Relaxed structures: HfPd14Ag

One point defect at a time was put into HfPd14Ag: Hf-on-Pd antisite (site 2 of 5); Pd vacancy (site 5 of 5). The perfect cell has 32 atoms. Its lattice was held, and the atoms relaxed.

A neutral Hf-on-Pd antisite (site 2 of 5) in HfPd14Ag (P4/mmm), 32-atom cell, relaxed in r2SCAN:
{"group": "I4/mmm", "cell": {"a": 7.893, "c": 15.701}, "sites": [["Ag", "4e", 0, 0, 0.2501], ["Hf", "2b", 0, 0, 0.5], ["Hf", "4d", 0, 0.5, 0.25], ["Pd", "2a", 0, 0, 0], ["Pd", "4c", 0, 0.5, 0], ["Pd", "8f", 0.25, 0.25, 0.25], ["Pd", "8h", 0.2494, 0.2494, 0.5], ["Pd", "16n", 0, 0.2512, 0.3763], ["Pd", "16n", 0, 0.2533, 0.1255]]}

A neutral Hf-on-Pd antisite (site 2 of 5) in HfPd14Ag (P4/mmm), 32-atom cell, relaxed in PBEsol:
{"group": "I4/mmm", "cell": {"a": 7.822, "c": 15.605}, "sites": [["Ag", "4e", 0, 0, 0.2504], ["Hf", "2b", 0, 0, 0.5], ["Hf", "4d", 0, 0.5, 0.25], ["Pd", "2a", 0, 0, 0], ["Pd", "4c", 0, 0.5, 0], ["Pd", "8f", 0.25, 0.25, 0.25], ["Pd", "8h", 0.2497, 0.2497, 0], ["Pd", "16n", 0, 0.2515, 0.3763], ["Pd", "16n", 0, 0.252, 0.125]]}

A neutral Pd vacancy (site 5 of 5) in HfPd14Ag (P4/mmm), 32-atom cell, relaxed in r2SCAN:
31
Lattice="-5.5815 5.5815 0 -5.5815 -5.5815 0 5.5815 0 7.8504" pbc="T T T"
Hf -5.566 -5.566 0.012
Pd -5.573 -2.819 0.014
Pd -8.401 0.009 0.014
Hf -5.58 0.002 0.007
Pd -2.782 -0.013 0.018
Pd -5.594 2.799 0.018
Ag -2.789 2.793 0.01
Ag -2.828 -2.828 0.054
Pd -6.967 -1.385 1.951
Pd -4.214 -1.405 1.966
Pd -1.388 -1.388 1.974
Pd -6.986 1.367 1.966
Pd -4.197 1.385 1.963
Pd -1.314 1.376 1.953
Pd -4.205 4.267 1.953
Pd -2.82 -5.558 3.899
Pd -5.558 -2.82 3.899
Pd -2.821 -2.821 3.89
Pd -0.001 -2.78 3.908
Pd -5.592 -0.011 3.919
Pd -2.78 -0.001 3.908
Pd 0.025 0.025 3.907
Pd -2.774 2.807 3.913
Pd -1.383 -4.197 5.884
Pd -4.197 -1.383 5.884
Pd -1.381 -1.381 5.874
Pd 1.388 -1.385 5.899
Pd -4.195 1.387 5.872
Pd -1.385 1.388 5.899
Pd 1.384 1.384 5.901
Pd -1.377 4.204 5.906

A neutral Pd vacancy (site 5 of 5) in HfPd14Ag (P4/mmm), 32-atom cell, relaxed in PBEsol:
31
Lattice="-5.5311 5.5311 0 -5.5311 -5.5311 0 5.5311 0 7.8023" pbc="T T T"
Hf -5.509 -5.509 0.024
Pd -5.527 -2.785 0.012
Pd -8.316 0.004 0.012
Hf -5.529 0.002 0.004
Pd -2.756 -0.013 0.016
Pd -5.545 2.775 0.016
Ag -2.765 2.766 0.008
Ag -2.802 -2.802 0.052
Pd -6.906 -1.375 1.949
Pd -4.171 -1.396 1.961
Pd -1.378 -1.378 1.966
Pd -6.927 1.36 1.961
Pd -4.157 1.374 1.958
Pd -1.317 1.372 1.952
Pd -4.159 4.214 1.952
Pd -2.791 -5.51 3.876
Pd -5.51 -2.791 3.876
Pd -2.795 -2.795 3.866
Pd -0.002 -2.756 3.885
Pd -5.54 -0.009 3.896
Pd -2.756 -0.002 3.885
Pd 0.024 0.024 3.881
Pd -2.751 2.78 3.892
Pd -1.373 -4.157 5.842
Pd -4.157 -1.373 5.842
Pd -1.373 -1.373 5.828
Pd -4.155 1.377 5.833
Pd 1.379 -1.375 5.854
Pd -1.375 1.379 5.854
Pd 1.375 1.375 5.854
Pd -1.367 4.164 5.862
